Relaxed structures: GeO2

In GeO2, one Ge atom in 16 was replaced by Pt or Au. All runs used one cell of 48 atoms, in which the atoms and the lattice relaxed.

Pt substituting for Ge in GeO2 (Pbcn), 1 in 16, relaxed in HSE06:
{"group": "C2", "cell": {"a": 12.883, "b": 10.669, "c": 8.624, "beta": 131.94}, "sites": [["Ge", "2a", 0, 0.9535, 0], ["Ge", "2b", 0, 0.4537, 0.5], ["Ge", "2b", 0, 0.9545, 0.5], ["Ge", "4c", 0.0007, 0.2025, 0.7481], ["Ge", "4c", 0.0013, 0.7033, 0.2504], ["Ge", "4c", 0.2453, 0.7952, 0.747], ["Ge", "4c", 0.2482, 0.0465, 0.4967], ["Ge", "4c", 0.2491, 0.0475, 0.0007], ["Ge", "4c", 0.2496, 0.7963, 0.2497], ["O", "4c", 0.0826, 0.8177, 0.6991], ["O", "4c", 0.0845, 0.0682, 0.219], ["O", "4c", 0.0845, 0.5672, 0.7207], ["O", "4c", 0.085, 0.0685, 0.7193], ["O", "4c", 0.0853, 0.3181, 0.7006], ["O", "4c", 0.0855, 0.8189, 0.201], ["O", "4c", 0.0901, 0.3152, 0.2088], ["O", "4c", 0.092, 0.574, 0.2283], ["O", "4c", 0.1637, 0.9324, 0.5484], ["O", "4c", 0.1638, 0.1827, 0.5291], ["O", "4c", 0.1642, 0.9325, 0.0494], ["O", "4c", 0.1644, 0.1821, 0.0298], ["O", "4c", 0.1645, 0.682, 0.0295], ["O", "4c", 0.1649, 0.682, 0.5325], ["O", "4c", 0.165, 0.4323, 0.5503], ["O", "4c", 0.1739, 0.4294, 0.0543], ["Pt", "2a", 0, 0.4489, 0]]}

Pt substituting for Ge in GeO2 (Pbcn), 1 in 16, relaxed in PBEsol:
{"group": "C2", "cell": {"a": 12.951, "b": 10.727, "c": 8.659, "beta": 131.88}, "sites": [["Ge", "2a", 0, 0.9537, 0], ["Ge", "2b", 0, 0.4539, 0.5], ["Ge", "2b", 0, 0.9547, 0.5], ["Ge", "4c", 0.0008, 0.2028, 0.7483], ["Ge", "4c", 0.0013, 0.7035, 0.2503], ["Ge", "4c", 0.2452, 0.7949, 0.7469], ["Ge", "4c", 0.2482, 0.0461, 0.4968], ["Ge", "4c", 0.2491, 0.0472, 0.0006], ["Ge", "4c", 0.2496, 0.796, 0.2497], ["O", "4c", 0.083, 0.8186, 0.7004], ["O", "4c", 0.0847, 0.5679, 0.7205], ["O", "4c", 0.0849, 0.0691, 0.2186], ["O", "4c", 0.0855, 0.0694, 0.7189], ["O", "4c", 0.0858, 0.3189, 0.7018], ["O", "4c", 0.086, 0.8198, 0.2023], ["O", "4c", 0.0907, 0.3167, 0.2104], ["O", "4c", 0.0928, 0.575, 0.2271], ["O", "4c", 0.1633, 0.9315, 0.5472], ["O", "4c", 0.1635, 0.1819, 0.5292], ["O", "4c", 0.1638, 0.9316, 0.0482], ["O", "4c", 0.1639, 0.1811, 0.0303], ["O", "4c", 0.1642, 0.6813, 0.0297], ["O", "4c", 0.1643, 0.6809, 0.5326], ["O", "4c", 0.1647, 0.4314, 0.5493], ["O", "4c", 0.173, 0.4284, 0.0525], ["Pt", "2a", 0, 0.4493, 0]]}

Pt substituting for Ge in GeO2 (Pbcn), 1 in 16, relaxed in r2SCAN:
{"group": "C2", "cell": {"a": 12.903, "b": 10.693, "c": 8.632, "beta": 131.89}, "sites": [["Ge", "2a", 0, 0.9534, 0], ["Ge", "2b", 0, 0.4537, 0.5], ["Ge", "2b", 0, 0.9545, 0.5], ["Ge", "4c", 0.0008, 0.2025, 0.748], ["Ge", "4c", 0.0014, 0.7034, 0.2506], ["Ge", "4c", 0.2452, 0.7952, 0.747], ["Ge", "4c", 0.248, 0.0465, 0.4963], ["Ge", "4c", 0.249, 0.0475, 0.0008], ["Ge", "4c", 0.2496, 0.7962, 0.2497], ["O", "4c", 0.0826, 0.8179, 0.6995], ["O", "4c", 0.0845, 0.0683, 0.2186], ["O", "4c", 0.0845, 0.5673, 0.7205], ["O", "4c", 0.0851, 0.0687, 0.719], ["O", "4c", 0.0854, 0.3182, 0.7011], ["O", "4c", 0.0856, 0.8191, 0.2016], ["O", "4c", 0.0907, 0.3152, 0.2102], ["O", "4c", 0.0928, 0.5749, 0.2288], ["O", "4c", 0.1637, 0.9323, 0.548], ["O", "4c", 0.1637, 0.1826, 0.5292], ["O", "4c", 0.1641, 0.9323, 0.049], ["O", "4c", 0.1643, 0.1819, 0.0301], ["O", "4c", 0.1643, 0.6818, 0.0297], ["O", "4c", 0.1647, 0.6818, 0.533], ["O", "4c", 0.165, 0.4321, 0.5499], ["O", "4c", 0.1744, 0.4289, 0.0538], ["Pt", "2a", 0, 0.4492, 0]]}

Pt substituting for Ge in GeO2 (Pbcn), 1 in 16, relaxed in r2SCAN+rVV10:
{"group": "C2", "cell": {"a": 12.875, "b": 10.671, "c": 8.608, "beta": 131.85}, "sites": [["Ge", "2a", 0, 0.9535, 0], ["Ge", "2b", 0, 0.4537, 0.5], ["Ge", "2b", 0, 0.9546, 0.5], ["Ge", "4c", 0.0007, 0.2026, 0.7481], ["Ge", "4c", 0.0014, 0.7035, 0.2506], ["Ge", "4c", 0.2453, 0.7951, 0.747], ["Ge", "4c", 0.248, 0.0464, 0.4963], ["Ge", "4c", 0.249, 0.0475, 0.0008], ["Ge", "4c", 0.2496, 0.7961, 0.2497], ["O", "4c", 0.0826, 0.8181, 0.6997], ["O", "4c", 0.0845, 0.0685, 0.2183], ["O", "4c", 0.0845, 0.5675, 0.7203], ["O", "4c", 0.0851, 0.0689, 0.7187], ["O", "4c", 0.0854, 0.3184, 0.7014], ["O", "4c", 0.0856, 0.8193, 0.2019], ["O", "4c", 0.0908, 0.3153, 0.2106], ["O", "4c", 0.0928, 0.5751, 0.2285], ["O", "4c", 0.1637, 0.9321, 0.5477], ["O", "4c", 0.1637, 0.1824, 0.5295], ["O", "4c", 0.1641, 0.9321, 0.0487], ["O", "4c", 0.1642, 0.1818, 0.0304], ["O", "4c", 0.1643, 0.6816, 0.0299], ["O", "4c", 0.1647, 0.6815, 0.5332], ["O", "4c", 0.165, 0.4319, 0.5496], ["O", "4c", 0.1744, 0.4288, 0.0536], ["Pt", "2a", 0, 0.4493, 0]]}

Au substituting for Ge in GeO2 (Pbcn), 1 in 16, spin-polarized, relaxed in HSE06:
{"group": "C2", "cell": {"a": 12.907, "b": 10.652, "c": 8.639, "beta": 131.68}, "sites": [["Au", "2b", 0, 0.5484, 0.5], ["Ge", "2a", 0, 0.0449, 0], ["Ge", "2a", 0, 0.5466, 0], ["Ge", "2b", 0, 0.0473, 0.5], ["Ge", "4c", 0.001, 0.797, 0.7543], ["Ge", "4c", 0.0011, 0.2964, 0.2509], ["Ge", "4c", 0.2437, 0.2036, 0.2393], ["Ge", "4c", 0.2468, 0.9533, 0.4998], ["Ge", "4c", 0.2472, 0.9532, 0.9941], ["Ge", "4c", 0.249, 0.2036, 0.7488], ["O", "4c", 0.08, 0.183, 0.9639], ["O", "4c", 0.0834, 0.9307, 0.9488], ["O", "4c", 0.0836, 0.9313, 0.4491], ["O", "4c", 0.0843, 0.4331, 0.9478], ["O", "4c", 0.0854, 0.6824, 0.9714], ["O", "4c", 0.0856, 0.1817, 0.4695], ["O", "4c", 0.0913, 0.6842, 0.4737], ["O", "4c", 0.0931, 0.4245, 0.4563], ["O", "4c", 0.1627, 0.0675, 0.7749], ["O", "4c", 0.1639, 0.0666, 0.2783], ["O", "4c", 0.1641, 0.8185, 0.7984], ["O", "4c", 0.1642, 0.8166, 0.3], ["O", "4c", 0.1649, 0.3186, 0.8003], ["O", "4c", 0.165, 0.5674, 0.28], ["O", "4c", 0.1655, 0.3179, 0.2973], ["O", "4c", 0.1844, 0.5755, 0.8143]]}

Au substituting for Ge in GeO2 (Pbcn), 1 in 16, spin-polarized, relaxed in PBEsol:
{"group": "C2", "cell": {"a": 12.977, "b": 10.712, "c": 8.677, "beta": 131.63}, "sites": [["Au", "2b", 0, 0.5477, 0.5], ["Ge", "2a", 0, 0.0445, 0], ["Ge", "2a", 0, 0.5464, 0], ["Ge", "2b", 0, 0.0471, 0.5], ["Ge", "4c", 0.0011, 0.2962, 0.2508], ["Ge", "4c", 0.0012, 0.7966, 0.7542], ["Ge", "4c", 0.2439, 0.2038, 0.2397], ["Ge", "4c", 0.2468, 0.9537, 0.4999], ["Ge", "4c", 0.2472, 0.9535, 0.9943], ["Ge", "4c", 0.249, 0.2039, 0.7488], ["O", "4c", 0.0805, 0.1821, 0.9637], ["O", "4c", 0.0839, 0.9305, 0.45], ["O", "4c", 0.084, 0.9298, 0.9502], ["O", "4c", 0.0845, 0.4325, 0.9482], ["O", "4c", 0.0858, 0.6817, 0.9714], ["O", "4c", 0.086, 0.1807, 0.469], ["O", "4c", 0.0922, 0.6831, 0.4732], ["O", "4c", 0.0944, 0.4227, 0.4593], ["O", "4c", 0.1623, 0.0684, 0.7753], ["O", "4c", 0.1636, 0.0674, 0.2785], ["O", "4c", 0.1637, 0.8195, 0.7968], ["O", "4c", 0.1638, 0.8174, 0.2992], ["O", "4c", 0.1646, 0.3195, 0.7995], ["O", "4c", 0.1646, 0.5682, 0.2802], ["O", "4c", 0.1649, 0.319, 0.2957], ["O", "4c", 0.1832, 0.5769, 0.8145]]}

Au substituting for Ge in GeO2 (Pbcn), 1 in 16, spin-polarized, relaxed in r2SCAN:
{"group": "C2", "cell": {"a": 12.933, "b": 10.677, "c": 8.649, "beta": 131.66}, "sites": [["Au", "2b", 0, 0.5479, 0.5], ["Ge", "2a", 0, 0.0447, 0], ["Ge", "2a", 0, 0.5466, 0], ["Ge", "2b", 0, 0.0474, 0.5], ["Ge", "4c", 0.0011, 0.797, 0.7544], ["Ge", "4c", 0.0012, 0.2963, 0.2508], ["Ge", "4c", 0.2438, 0.2036, 0.2395], ["Ge", "4c", 0.2466, 0.9533, 0.4999], ["Ge", "4c", 0.2471, 0.9532, 0.9939], ["Ge", "4c", 0.249, 0.2037, 0.7488], ["O", "4c", 0.08, 0.1828, 0.9636], ["O", "4c", 0.0836, 0.9305, 0.9493], ["O", "4c", 0.0836, 0.9312, 0.4494], ["O", "4c", 0.0843, 0.4331, 0.9478], ["O", "4c", 0.0855, 0.6823, 0.9713], ["O", "4c", 0.0856, 0.1814, 0.469], ["O", "4c", 0.0919, 0.6844, 0.4733], ["O", "4c", 0.0942, 0.4233, 0.4574], ["O", "4c", 0.1626, 0.0677, 0.7751], ["O", "4c", 0.1639, 0.0667, 0.2786], ["O", "4c", 0.164, 0.8167, 0.2995], ["O", "4c", 0.1641, 0.8188, 0.7979], ["O", "4c", 0.1647, 0.319, 0.7997], ["O", "4c", 0.165, 0.5676, 0.2803], ["O", "4c", 0.1654, 0.3181, 0.2964], ["O", "4c", 0.1847, 0.5763, 0.8157]]}

Au substituting for Ge in GeO2 (Pbcn), 1 in 16, spin-polarized, relaxed in r2SCAN+rVV10:
{"group": "C2", "cell": {"a": 12.906, "b": 10.655, "c": 8.625, "beta": 131.64}, "sites": [["Au", "2b", 0, 0.5477, 0.5], ["Ge", "2a", 0, 0.0447, 0], ["Ge", "2a", 0, 0.5465, 0], ["Ge", "2b", 0, 0.0472, 0.5], ["Ge", "4c", 0.0011, 0.7968, 0.7543], ["Ge", "4c", 0.0012, 0.2962, 0.2508], ["Ge", "4c", 0.2439, 0.2037, 0.2396], ["Ge", "4c", 0.2466, 0.9534, 0.4999], ["Ge", "4c", 0.2471, 0.9532, 0.994], ["Ge", "4c", 0.249, 0.2038, 0.7488], ["O", "4c", 0.08, 0.1826, 0.9634], ["O", "4c", 0.0836, 0.931, 0.4497], ["O", "4c", 0.0837, 0.9304, 0.9496], ["O", "4c", 0.0842, 0.4329, 0.948], ["O", "4c", 0.0855, 0.6821, 0.971], ["O", "4c", 0.0857, 0.1812, 0.4688], ["O", "4c", 0.092, 0.6843, 0.4731], ["O", "4c", 0.0942, 0.423, 0.4579], ["O", "4c", 0.1626, 0.0679, 0.7754], ["O", "4c", 0.1639, 0.0669, 0.2789], ["O", "4c", 0.164, 0.817, 0.2992], ["O", "4c", 0.164, 0.8189, 0.7975], ["O", "4c", 0.1647, 0.3191, 0.7995], ["O", "4c", 0.1649, 0.5678, 0.2805], ["O", "4c", 0.1654, 0.3183, 0.2961], ["O", "4c", 0.1845, 0.5764, 0.8157]]}
